SrMgHfPt2 (I-4m2)

This crystal was modelled from SrMgTiPt2 (I-4m2) by replacing Ti by Hf.

The DFT code relaxed the cell in r2SCAN, with the DFT code's soft PAW datasets, plane waves to 500 eV, Gaussian smearing of 0.1 eV. A copy was also relaxed with the hybrid HSE06.

Computing times, on virtual CPUs of a shared AMD EPYC server
Method | k-points | One run
r2SCAN | 9×9×9 | 75 s on 1 CPU
r2SCAN+SOC | 9×9×9 | 85 s on 2 CPUs
HSE06 | 7×7×7 | 55 s on 6 CPUs
HSE12s | 7×7×7 | 65 s on 6 CPUs
One run is the wall time to compute the 5-atom cell from scratch, at fixed geometry with those k-points, plus any analysis of its bands, orbitals and charges, which differs between methods.

The plasma energy is the unscreened one, from the bands' slopes on the Fermi surface, which was sampled on a fine grid of its own, and not on the k-mesh. It is not the plasmon's energy, which is shifted by transitions between bands. Among metals that have been measured, Drude fits to optical data mostly come within 10% of such values for simple and noble metals. They are up to about 40% lower for transition metals and their compounds, and lower still for strongly correlated ones. The mean over directions is a root mean square. Spin-orbit coupling can matter with Hf and Pt: in tests on metals with 5d elements, it lowered the plasma energy by 5% typically and 17% at most. The resistivity is only the part that phonons cause in a perfect, ordered crystal, by the Boltzmann equation with harmonic phonons and no thermal expansion. In tests, half of 74 compounds measured 1.1 to 2 times r2SCAN's value, or 1.2 to 2.1 times PBEsol's, in part from their defects. A quarter measured more, carbides often several times as much, and a few about a third less than was computed. Spin-orbit coupling is left out, and can matter with Hf or Pt: in tests with Ta, W, Re, Ir and Pt, leaving it out put the resistivity 4 to 36% low. The mean over directions is the inverse of the mean conductivity, and is near a polycrystal's value. HSE06 tends to make a metal's bands too wide and its moments too large, so a GGA is often nearer to measurement.

Property | Method and value
Formation energy (eV/atom) | r2SCAN gives −0.889, HSE06 gives −0.875
Volume per atom (Å³) | r2SCAN gives 22.48, HSE06 gives 22.60
Resistivity from phonons at 300 K (mean over directions), in μΩ cm | r2SCAN gives 31.0
Drude plasma energy (mean over directions), in eV | r2SCAN gives 3.55

It has no band gap in r2SCAN. It has none in HSE06 or HSE12s either.

At 0 K, r2SCAN finds no imaginary vibration in a supercell of 135 atoms.

{"space_group": "I-4m2 (No. 119)", "abc_angstrom": [4.375, 4.375, 11.743], "angles": [90, 90, 90], "sites": [["Mg", "2c", 0, 0.5, 0.25], ["Hf", "2d", 0.5, 0, 0.25], ["Sr", "2a", 0, 0, 0], ["Pt", "4e", 0, 0, 0.3831]]}